Relaxed structures: Mg5ZnO6

In Mg5ZnO6, every O atom was replaced by S or Se. Each began in the structure of Mg5ZnO6, and the atoms and the lattice relaxed within its symmetry.

Mg5ZnO6 (R3), relaxed in PBE:
{"group": "R3", "cell": {"a": 5.723, "c": 15.495}, "sites": [["Mg", "3a", 0, 0, 0.5032], ["Mg", "3a", 0, 0, 0.8356], ["Mg", "9b", 0.0027, 0.6673, 0.669], ["O", "3a", 0, 0, 0.3012], ["O", "3a", 0, 0, 0.6325], ["O", "3a", 0, 0, 0.9641], ["O", "9b", 0.0004, 0.6652, 0.1318], ["Zn", "3a", 0, 0, 0.1704]]}

Mg5ZnS6 (R3), relaxed in PBE:
{"group": "R3", "cell": {"a": 6.961, "c": 19.397}, "sites": [["Mg", "3a", 0, 0, 0.5057], ["Mg", "3a", 0, 0, 0.8353], ["Mg", "9b", 0.0016, 0.6643, 0.6707], ["S", "3a", 0, 0, 0.2948], ["S", "3a", 0, 0, 0.6328], ["S", "3a", 0, 0, 0.9619], ["S", "9b", 0.0026, 0.6783, 0.1316], ["Zn", "3a", 0, 0, 0.1719]]}
